Computed properties of SrAgAl3Ga3 (P4mm)

This crystal was derived from SrAgAl6 (P4/mmm) by replacing 50% of the Al by Ga in an ordered pattern.

We optimised the atoms and lattice with plane-wave r2SCAN in our DFT code, keeping the symmetry. For comparison we relaxed it with the machine-learned potential PET-OMAD-S.

Computing times, on virtual CPUs of a shared AMD EPYC server
Method | k-points | One run
r2SCAN (our DFT code) | 8×8×5 | 63 s on 1 CPU
r2SCAN (VASP) | 8×8×5 | not given
r2SCAN+SOC (our DFT code) | 8×8×5 | 1.9 min on 1 CPU
rMS-RPBEl (VASP) | 8×8×5 | not given
HSE06 (our DFT code) | 7×7×4 | 66 s on 4 CPUs
HSE12s (our DFT code) | 7×7×4 | 80 s on 4 CPUs
PET-OMAD-S | n/a | under 1 s on 1 CPU
One run is the wall time to compute the 8-atom cell from scratch, at fixed geometry with those k-points, plus any analysis of its bands, orbitals and charges, which differs between methods.

The density of states is a broadened average over interpolated bands, and can be 20% or more from the value at the Fermi level itself.

The crystal is tetragonal (P4mm). Its primitive cell in POSCAR format:
SrAgAl3Ga3
1.0
4.4996 0 0
0 4.4996 0
0 0 8.0299
Ga Al Sr Ag
3 3 1 1
Direct
0.5 0.5 0.1549
0 0.5 0.6747
0.5 0 0.6747
0.5 0.5 0.8409
0 0.5 0.3306
0.5 0 0.3306
0 0 0.9973
0 0 0.4963

At 0 K, PBEsol in our DFT code finds a vibration that is very soft or unstable. Its r2SCAN energy of mixing from SrAgAl6 and SrAgGa6 in the P4/mmm structure is −27 meV/atom.

Formation energy (eV/atom): r2SCAN gives −0.263, PET-OMAD-S gives −0.233
Volume per atom (Å³): r2SCAN gives 20.32, PET-OMAD-S gives 19.99
Bulk modulus (GPa): PET-OMAD-S gives 61
Density of states within 0.4 eV of E_F (states/eV per atom): r2SCAN gives 0.25

It has no band gap in r2SCAN. It has none in HSE06 or HSE12s either.